Relaxed structures: NiAs

One point defect at a time was put into NiAs: Ni vacancy; Ni-on-As antisite. The perfect cell has 32 atoms. Its lattice was held, and the atoms relaxed.

A neutral Ni vacancy in NiAs (P63/mmc), 32-atom cell, relaxed in PBEsol (VASP):
{"group": "P-3m1", "cell": {"a": 7.204, "c": 9.886}, "sites": [["As", "2d", "1/3", "2/3", 0.3746], ["As", "2d", "1/3", "2/3", 0.8707], ["As", "6i", 0.1652, 0.3304, 0.6273], ["As", "6i", 0.1657, 0.3314, 0.1225], ["Ni", "1b", 0, 0, 0.5], ["Ni", "2c", 0, 0, 0.238], ["Ni", "3e", 0, 0.5, 0], ["Ni", "3f", 0, 0.5, 0.5], ["Ni", "6i", 0.0082, 0.5041, 0.2509]]}

A neutral Ni-on-As antisite in NiAs (P63/mmc), 32-atom cell, relaxed in PBEsol (VASP):
{"group": "P-6m2", "cell": {"a": 7.204, "c": 9.886}, "sites": [["As", "1b", 0, 0, 0.5], ["As", "2i", "2/3", "1/3", 0.2526], ["As", "3j", 0.5001, 0.0001, 0], ["As", "3k", 0.0023, 0.5012, 0.5], ["As", "6n", 0.164, 0.328, 0.2417], ["Ni", "1a", 0, 0, 0], ["Ni", "2h", "1/3", "2/3", 0.1247], ["Ni", "2h", "1/3", "2/3", 0.3732], ["Ni", "6n", 0.3311, 0.1655, 0.3751], ["Ni", "6n", 0.3394, 0.1697, 0.125]]}
